Relaxed structures: SrSi2

In SrSi2, one Sr atom in 16 was replaced by Ba or La. All runs used one cell of 48 atoms, in which the atoms and the lattice relaxed.

Ba substituting for Sr in SrSi2 (P4132), 1 in 16, relaxed in r2SCAN (VASP):
{"group": "R32", "cell": {"a": 18.549, "c": 11.338}, "sites": [["Ba", "3a", 0, 0, 0], ["Si", "6c", 0, 0, 0.2996], ["Si", "18f", 0.0011, 0.5006, 0.2972], ["Si", "18f", 0.0257, 0.2234, 0.5991], ["Si", "18f", 0.0259, 0.724, 0.599], ["Si", "18f", 0.0317, 0.1408, 0.2652], ["Si", "18f", 0.0579, 0.195, 0.0676], ["Sr", "9d", 0, 0.4999, 0], ["Sr", "9e", 0, 0.3747, 0.5], ["Sr", "9e", 0, 0.8748, 0.5], ["Sr", "18f", 0.0416, 0.8328, 0.8334]]}

Ba substituting for Sr in SrSi2 (P4132), 1 in 16, relaxed in PBEsol (GPAW):
{"group": "R32", "cell": {"a": 18.43, "c": 11.259}, "sites": [["Ba", "3a", 0, 0, 0], ["Si", "6c", 0, 0, 0.301], ["Si", "18f", 0.0013, 0.5007, 0.2989], ["Si", "18f", 0.0251, 0.2238, 0.5997], ["Si", "18f", 0.0254, 0.7245, 0.5996], ["Si", "18f", 0.0329, 0.1413, 0.2655], ["Si", "18f", 0.0584, 0.1945, 0.0669], ["Sr", "9d", 0, 0.4999, 0], ["Sr", "9e", 0, 0.3747, 0.5], ["Sr", "9e", 0, 0.8748, 0.5], ["Sr", "18f", 0.0416, 0.8327, 0.8335]]}

La substituting for Sr in SrSi2 (P4132), 1 in 16, relaxed in r2SCAN (VASP):
{"group": "R32", "cell": {"a": 18.48, "c": 11.329}, "sites": [["La", "3b", 0, 0, 0.5], ["Si", "6c", 0, 0, 0.2046], ["Si", "18f", 0.0012, 0.5013, 0.2042], ["Si", "18f", 0.0252, 0.7238, 0.0991], ["Si", "18f", 0.0272, 0.2247, 0.0987], ["Si", "18f", 0.0308, 0.1403, 0.7656], ["Si", "18f", 0.0568, 0.1908, 0.5679], ["Sr", "9d", 0, 0.3755, 0], ["Sr", "9d", 0, 0.8749, 0], ["Sr", "9e", 0, 0.4991, 0.5], ["Sr", "18f", 0.0413, 0.8319, 0.3322]]}

La substituting for Sr in SrSi2 (P4132), 1 in 16, relaxed in PBEsol (GPAW):
{"group": "R32", "cell": {"a": 18.357, "c": 11.254}, "sites": [["La", "3a", 0, 0, 0], ["Si", "6c", 0, 0, 0.2964], ["Si", "18f", 0.0014, 0.5013, 0.7026], ["Si", "18f", 0.0248, 0.7244, 0.5995], ["Si", "18f", 0.0268, 0.2252, 0.5991], ["Si", "18f", 0.0318, 0.1409, 0.2659], ["Si", "18f", 0.0576, 0.19, 0.067], ["Sr", "9d", 0, 0.4992, 0], ["Sr", "9e", 0, 0.3754, 0.5], ["Sr", "9e", 0, 0.8752, 0.5], ["Sr", "18f", 0.0413, 0.832, 0.8321]]}
